Relaxed structures: InGaAlN3

One point defect at a time was put into InGaAlN3: Ga-on-Al antisite (site 2 of 2); Ga vacancy (site 2 of 2); Al interstitial. The perfect cell has 36 atoms. Its lattice was held, and the atoms relaxed.

InGaAlN3 (P3m1), relaxed in PBEsol (Quantum ESPRESSO):
{"group": "P3m1", "cell": {"a": 3.263, "c": 16.087}, "sites": [["Al", "1b", "1/3", "2/3", 0.6582], ["Al", "1b", "1/3", "2/3", 0.9989], ["Ga", "1a", 0, 0, 0.5017], ["Ga", "1b", "1/3", "2/3", 0.3423], ["In", "1a", 0, 0, 0.1683], ["In", "1a", 0, 0, 0.8279], ["N", "1a", 0, 0, 0.0331], ["N", "1a", 0, 0, 0.3806], ["N", "1a", 0, 0, 0.6927], ["N", "1b", "1/3", "2/3", 0.2227], ["N", "1b", "1/3", "2/3", 0.5409], ["N", "1b", "1/3", "2/3", 0.8826]]}

A neutral Ga-on-Al antisite (site 2 of 2) in InGaAlN3 (P3m1), 36-atom cell, relaxed in PBEsol (Quantum ESPRESSO):
{"group": "P31m", "cell": {"a": 5.651, "c": 16.087}, "sites": [["Al", "1a", 0, 0, 0.6582], ["Al", "2b", "1/3", "2/3", 0.6578], ["Al", "2b", "1/3", "2/3", 0.9989], ["Ga", "1a", 0, 0, 0.3423], ["Ga", "1a", 0, 0, 0.9988], ["Ga", "2b", "1/3", "2/3", 0.3428], ["Ga", "3c", 0, 0.3331, 0.5017], ["In", "3c", 0, 0.3342, 0.169], ["In", "3c", 0, 0.3355, 0.8272], ["N", "1a", 0, 0, 0.2226], ["N", "1a", 0, 0, 0.5409], ["N", "1a", 0, 0, 0.8794], ["N", "2b", "1/3", "2/3", 0.2235], ["N", "2b", "1/3", "2/3", 0.5406], ["N", "2b", "1/3", "2/3", 0.8827], ["N", "3c", 0, 0.333, 0.3808], ["N", "3c", 0, 0.3338, 0.6922], ["N", "3c", 0, 0.3412, 0.0342]]}

A neutral Ga vacancy (site 2 of 2) in InGaAlN3 (P3m1), 36-atom cell, spin-polarized, relaxed in PBEsol (Quantum ESPRESSO):
{"group": "P31m", "cell": {"a": 5.651, "c": 16.087}, "sites": [["Al", "1a", 0, 0, 0.6577], ["Al", "1a", 0, 0, 0.9985], ["Al", "2b", "1/3", "2/3", 0.6597], ["Al", "2b", "1/3", "2/3", 0.998], ["Ga", "2b", "1/3", "2/3", 0.3376], ["Ga", "3c", 0, 0.3359, 0.5029], ["In", "3c", 0, 0.3243, 0.167], ["In", "3c", 0, 0.3325, 0.8279], ["N", "1a", 0, 0, 0.2258], ["N", "1a", 0, 0, 0.5391], ["N", "1a", 0, 0, 0.8826], ["N", "2b", "1/3", "2/3", 0.219], ["N", "2b", "1/3", "2/3", 0.5434], ["N", "2b", "1/3", "2/3", 0.8818], ["N", "3c", 0, 0.3322, 0.6932], ["N", "3c", 0, 0.3345, 0.0317], ["N", "3c", 0, 0.3914, 0.3857]]}

A neutral Al interstitial in InGaAlN3 (P3m1), 36-atom cell, relaxed in PBEsol (Quantum ESPRESSO):
37
Lattice="4.8941 -2.8256 0 0 -5.6512 0 0 0 -16.0868" pbc="T T T"
Al 1.649 -4.685 -16.068
Al 4.191 -6.067 -16.008
Al 1.488 -1.852 -15.984
Al 4.084 -3.455 -15.9
N 3.241 -1.889 -15.616
N 4.89 -4.791 -14.533
N 1.704 -4.553 -14.15
In 3.295 -5.703 -13.199
In 0.022 -5.536 -13.167
In 1.91 -2.608 -13.198
N 0.171 -5.579 -10.989
N 3.415 -5.545 -11.033
N 1.755 -2.762 -11.022
Al 3.405 -7.456 -10.512
Al 1.779 -4.627 -10.48
Al 0.148 -1.806 -10.487
N 3.39 -7.461 -8.644
N 1.77 -4.636 -8.605
N 0.131 -1.818 -8.609
Ga 0.117 -5.576 -8.031
Ga 3.395 -5.595 -8.013
Ga 1.773 -2.747 -8.014
N 0.091 -5.58 -6.098
N 3.378 -5.614 -6.08
N 1.764 -2.753 -6.079
Ga 1.737 -4.655 -5.538
Ga 0.113 -1.816 -5.526
Ga 3.38 -7.479 -5.428
N 1.708 -4.672 -3.658
N 0.095 -1.815 -3.641
N 3.363 -7.489 -3.434
In 3.351 -5.525 -2.767
In 1.665 -2.822 -2.768
In 0.154 -5.629 -2.702
N 3.262 -4.768 -0.76
N 0.875 -3.283 -0.815
N 0.753 -6.064 -0.688
